Crystal record: Lu4Sb3P (Pm-3m)

This crystal was derived from LuSb (Fm-3m) by replacing 25% of the Sb by P in an ordered pattern.

Method
The geometry is from PBEsol (420 eV cutoff) under symmetry constraints. Values from the machine-learned potential MACE-MPA-0 and r2SCAN follow a separate relaxation.

Computing times, on virtual CPUs of a shared Intel Xeon (Granite Rapids) server
Method | k-points | One run
PBEsol | 7×7×7 | 71 s on 1 CPU
r2SCAN | 7×7×7 | 49 s on 1 CPU
MACE-MPA-0 | n/a | under 1 s on 1 CPU
One run is the wall time to compute the 8-atom cell from scratch, at fixed geometry with those k-points, plus any analysis of its bands, orbitals and charges, which differs between methods.

The formation energy's elemental references include orthorhombic P.

Structure
The crystal is cubic (Pm-3m). Its primitive cell in extended XYZ format, in Å:
8
Lattice="0 -5.8781 0 -5.8781 0 0 0 0 -5.8781" pbc="T T T"
P -2.939 -2.939 -2.939
Sb 0 -2.939 0
Sb -2.939 0 0
Sb 0 0 -2.939
Lu 0 0 0
Lu -2.939 0 -2.939
Lu 0 -2.939 -2.939
Lu -2.939 -2.939 0

Stability
At 0 K, PBEsol finds no imaginary vibration at the zone centre. Its PBEsol energy of mixing from LuSb and LuP in the Fm-3m structure is +89 meV/atom.

Properties
Property | PBEsol | MACE-MPA-0 | r2SCAN
Formation energy (eV/atom) | −1.083 | −1.065 | −1.280
Volume per atom (Å³) | 25.39 | 26.40 | 26.38
Bulk modulus (GPa) | 72 | 64 | 72
Shear modulus (GPa) | 46 | 44 | 51

It has no band gap in PBEsol.